Crystal record: Cd2Zn2SeTe3 (P-4m2)

The starting structure is that of ZnTe (F-43m), with 1/4 of the Te replaced by Se and 1/2 of the Zn replaced by Cd in one ordered arrangement.

VASP relaxed the cell in HSE06, with PBE PAW potentials (Zn, Se, Cd, Te_GW), a 450 eV cutoff, Gaussian smearing of 0.02 eV, 25% exact exchange screened at 0.2 1/Å, and energies, forces and stresses corrected to twice the k-points along each axis by r2SCAN's change. That geometry also served for G0W0@HSE06 (VASP). A copy was also relaxed with r2SCAN (VASP).

Computing times, on virtual CPUs of a shared Intel Xeon server
Method | k-points | One run
HSE06 (VASP) | 3×3×1 | not given
r2SCAN (VASP) | 6×6×2 | not given
mBJ (VASP) | 6×6×2 | not given
TASK (GPAW) | 6×6×2 | 4.4 min on 2 CPUs
PBEsol0 (VASP) | 3×3×1 | not given
G0W0@HSE06 (VASP) | 3×3×1 | not given
evGW0@PBEsol (VASP) | 3×3×1 | not given
G0W0+BSE (VASP) | 7×7×3 | not given
One run is the wall time to compute the 8-atom cell from scratch, at fixed geometry with those k-points, plus any analysis of its bands, orbitals and charges, which differs between methods. Semilocal runs correct the energies, forces and stresses of HSE06 (VASP) for a coarse k-mesh, and a single run's time leaves them out. The time of a method with +BSE in its name includes its semilocal bands and screening, but not the run whose gap it borrows.

The G0W0@HSE06 gap is rough, as its basis and k-mesh aren't fully converged. Spin-orbit coupling is left out of the properties listed below, though the crystal holds Te. Optical values are for the mean permittivity over polarisations, from direct transitions, broadened by 0.1 eV or more, and lack excitons, local fields and phonons. They have a k-mesh of their own (10×10×4), which can leave them a few per cent off. For G0W0@HSE06 they come from the transitions of r2SCAN, all moved by the difference between the direct gaps, which can jump by a few tenths of an eV where that gap changes its k-point or its bands. For HSE06 they come from its own bands, often on a coarser mesh. The onset of absorption is not the band gap. In tests on known crystals, it was typically 23% too low in PBEsol and 8% too low in r2SCAN, but 9% too high with the hybrid HSE06. The HSE06 k-mesh is coarse, which can put its gap about 0.1 eV off.

Method | Band gap (eV) | Formation energy (eV/atom) | Volume per atom (Å³) | Onset of strong absorption (10 per μm), in eV
HSE06 | 1.65 | −0.626 | 30.39 | 2.96
G0W0@HSE06 | 1.94 | n/a | n/a | 3.06
r2SCAN | 1.23 | −0.593 | 30.16 | 2.48

In HSE06 the gap is direct; the valence edge is mainly Te p; the conduction edge is mainly Te s, Cd s and Zn s. The self-consistent evGW0@PBEsol in the program VASP gives a band gap of 1.51 eV. PBEsol in the program VASP disagrees on the formation energy, giving −0.418 eV/atom.

At 0 K, PBEsol in the program VASP finds no imaginary vibration at the zone centre.

The crystal is tetragonal, P-4m2 (No. 115), with a = 4.405 Å, c = 12.532 Å. Its sites are Zn 2g (1/2, 0, 0.3973); Se 1d (0, 0, 1/2); Cd 2g (0, 1/2, 0.1391); Te 2f (1/2, 1/2, 0.2784), 1a (0, 0, 0).